Tetragonal SmNi10Si2 from first principles

The starting structure is that of TmNi10Si2 (P4/nmm), with Tm replaced by Sm.

VASP relaxed the atoms and the lattice in PBE, with PBE PAW potentials (Si, Ni_pv, Sm_3), a 520 eV cutoff, Gaussian smearing of 0.1 eV and 3×3×6 k-points along the computed cell's own vectors. The spins are collinear and spin–orbit coupling is left out, so no moment has an orbital part. An atom's moment is the part within a sphere round it, so the atoms' moments needn't add up to the cell's.

Computing times, on virtual CPUs of a shared Intel Xeon server
Method | k-points | Work | Runs | Total CPU time
PBE (VASP) | 3×3×6 | 1 cell of 26 atoms, relaxed | 2 | 81 min
A total includes any relaxation, mostly from another method's geometry, and further runs for band edges, spin states, other properties or references, whose cells and meshes can differ.

The 4f electrons of Sm are frozen in the core, as in Sm³⁺, so no computed moment includes theirs. By Hund's rules the free ion has 0.71 μB, from spin and orbit together, and a crystal's field can lower that. The PBE formation energy is against the pure elements, each relaxed by the same method, and has no fitted corrections. In a test on known compounds, such values lay typically 0.05 eV per atom from measured enthalpies, and over 0.18 in one case of ten. It doesn't show whether the crystal is stable against other compounds.

Net spin moment of the 26-atom cell, without the 4f electrons of Sm: PBE gives 0.00 μB
Formation energy: PBE gives −0.420 eV/atom
Volume: PBE gives 12.10 Å³ per atom

In PBE the state given has no atom with a moment of 0.1 μB or more, and no gap or one of under 0.1 eV. Its spins started with sizes of 1.5 μB on Ni. The crystal was relaxed from a start with parallel spins. No antiparallel start was tried, and one might keep its moments. The relaxation kept the symmetry of the atoms and their starting spins. Any distortions of under 0.02 Å were then averaged out.

The crystal is tetragonal (P4/nmm). Its 26-atom cell in fractional coordinates:
a, b, c = 8.201, 8.201, 4.677 Å; α, β, γ = 90°, 90°, 90°
Si 0.75 0.75 0.5
Si 0.25 0.75 0.5
Si 0.75 0.25 0.5
Si 0.25 0.25 0.5
Ni 0.75 0.25 0
Ni 0.75 0.75 0
Ni 0.25 0.25 0
Ni 0.25 0.75 0
Ni 0.3537 0.5 0.237
Ni 0 0.1463 0.237
Ni 0 0.8537 0.237
Ni 0.6463 0.5 0.237
Ni 0.1463 0 0.763
Ni 0.8537 0 0.763
Ni 0.5 0.3537 0.763
Ni 0.5 0.6463 0.763
Ni 0.7733 0.5 0.7278
Ni 0 0.7267 0.7278
Ni 0 0.2733 0.7278
Ni 0.2267 0.5 0.7278
Ni 0.7267 0 0.2722
Ni 0.2733 0 0.2722
Ni 0.5 0.7733 0.2722
Ni 0.5 0.2267 0.2722
Sm 0 0.5 0.2188
Sm 0.5 0 0.7812

Spin moments in μB, without the 4f electrons of Sm, in the same order of atoms:
PBE: 0.00 0.00 0.00 0.00 0.00 0.00 0.00 0.00 0.00 0.00 0.00 0.00 0.00 0.00 0.00 0.00 0.00 0.00 0.00 0.00 0.00 0.00 0.00 0.00 0.00 0.00